Cubic Ni3AuSe from first principles

Ni3AuSe was derived from Ni3AuO (Pm-3m) by replacing O by Se.

How was it computed?
The geometry is from r2SCAN (VASP, 520 eV cutoff) under symmetry constraints. Single-point runs followed with the hybrid HSE06 (VASP). Values from PBEsol (VASP) and the machine-learned potential PET-MAD-S 1.6 follow a separate relaxation.

Computing times, on virtual CPUs of a shared Intel Xeon server
Method | k-points | One run
r2SCAN (VASP) | 9×9×9 | not given
PBEsol (VASP) | 9×9×9 | not given
r2SCAN+rVV10 (VASP) | 9×9×9 | not given
HSE06 (VASP) | 8×8×8 | not given
PET-MAD-S 1.6 | n/a | under 1 s on 1 CPU
PBEsol+DMFT (w2dynamics) | 16×16×16 | 8.2 min on 8 CPUs
One run is the wall time to compute the 5-atom cell from scratch, at fixed geometry with those k-points, plus any analysis of its bands, orbitals and charges, which differs between methods. HSE06 (VASP) takes its exact exchange from every second k-point along each axis. DMFT's k-points and times are for primitive cells, which can have fewer atoms, and one run covers its bands and all the iterations of its loop.

A machine-learned potential finds that this structure, once disturbed, distorts and gains at least 342 meV per atom. The properties listed below are for a state with no moment on Ni. HSE06 tends to make a metal's bands too wide and its moments too large, so a GGA is often nearer to measurement. The density of states is a broadened average over interpolated bands, and can be 20% or more from the value at the Fermi level itself.

What does the calculation predict?
Formation energy (eV/atom): r2SCAN gives 0.381, PBEsol gives 0.397
Volume per atom (Å³): r2SCAN gives 15.76, PBEsol gives 15.40, PET-MAD-S 1.6 gives 15.83
Density of states at E_F (states/eV per atom): r2SCAN gives 0.60, HSE06 gives 0.29, PBEsol gives 0.59
Highest phonon at Γ (cm⁻¹): PET-MAD-S 1.6 gives 422

It has no band gap in r2SCAN, and the states at the Fermi level are mainly Ni d. It has none in HSE06 either. Local-orbital PBEsol in the program SIESTA disagrees on the density of states at E_F, giving 0.91 states/eV per atom. Dynamical mean-field theory (PBEsol+DMFT in w2dynamics; U = 8.9 eV and J = 0.93 eV on Ni d; a static U of 3 eV on Se p) describes the paramagnet at 600 K. Such results depend on U and J, and some true Mott insulators stay metals. The paramagnet is a Fermi liquid. It has a mass enhancement of 2.3 and no large unscreened d moment.

What is known of its stability?
At 0 K, r2SCAN finds almost no stiffness against one strain. In r2SCAN it is unstable against its elements.

Where are the atoms?
The crystal is cubic (Pm-3m). Its primitive cell in extended XYZ format, in Å:
5
Lattice="4.287 0 0 0 4.287 0 0 0 4.287" pbc="T T T"
Se 2.144 2.144 2.144
Ni 0 2.144 2.144
Ni 2.144 0 2.144
Ni 2.144 2.144 0
Au 0 0 0